Relaxed structures: WGeSi

Films of WGeSi with (110) faces were cut to different thicknesses. Each has the bulk's composition, and bare surfaces. The in-plane lattice was held at the bulk's, and all atoms relaxed.

The (110) surface of WGeSi (I4mm), 7.0 Å film, relaxed in PBE (GPAW):
9
Lattice="4.6627 0.0004 0 -2.3177 4.0297 0 0 0 17.6481" pbc="T T F"
Ge 1.247 3.399 6.267
Si 1.115 0.641 6.511
W -1.135 2.029 6.69
Ge 2.308 1.327 8.824
Si -0.006 2.678 8.824
W 2.306 4.008 8.824
W -1.135 2.029 10.958
Si 1.115 0.641 11.137
Ge 1.247 3.399 11.381

The (110) surface of WGeSi (I4mm), 9.3 Å film, relaxed in PBE (GPAW):
12
Lattice="4.6627 0.0004 0 -2.3177 4.0297 0 0 0 19.9722" pbc="T T F"
Ge 1.242 3.396 6.293
Si 1.108 0.637 6.489
W -1.132 2.03 6.65
Ge 2.322 1.335 8.805
Si -0.011 2.675 8.8
W 0.002 0.001 8.855
W -1.157 2.016 11.117
Si 1.148 0.66 11.172
Ge 1.163 3.35 11.168
W 0.027 0.016 13.322
Si -0.051 2.652 13.483
Ge 2.401 1.381 13.679

The (110) surface of WGeSi (I4mm), 11.6 Å film, relaxed in PBE (GPAW):
15
Lattice="4.6627 0.0004 0 -2.3177 4.0297 0 0 0 22.2962" pbc="T T F"
Ge 1.246 3.398 6.294
Si 1.111 0.639 6.507
W -1.131 2.031 6.649
Ge 2.33 1.34 8.806
Si -0.009 2.676 8.784
W 0.005 0.003 8.872
Si 1.13 0.65 11.148
W -1.147 2.022 11.148
Ge 1.161 3.349 11.148
W 0.005 0.003 13.425
Ge 2.33 1.34 13.491
Si -0.009 2.676 13.512
W -1.131 2.031 15.647
Si 1.111 0.639 15.789
Ge 1.246 3.398 16.002

The (110) surface of WGeSi (I4mm), 13.9 Å film, relaxed in PBE (GPAW):
18
Lattice="4.6627 0.0004 0 -2.3177 4.0297 0 0 0 24.6203" pbc="T T F"
Ge 1.243 3.396 6.292
Si 1.113 0.64 6.512
W -1.129 2.032 6.642
Ge 2.335 1.343 8.802
Si -0.007 2.677 8.78
W 0.009 0.005 8.869
Si 1.131 0.651 11.137
Ge 1.167 3.352 11.15
W -1.145 2.023 11.16
W 0.014 0.008 13.46
Ge 2.326 1.338 13.471
Si -0.028 2.665 13.483
Si 1.152 0.662 15.84
W -1.15 2.02 15.751
Ge 1.176 3.358 15.818
W 0.03 0.017 17.978
Si -0.046 2.655 18.108
Ge 2.402 1.381 18.328
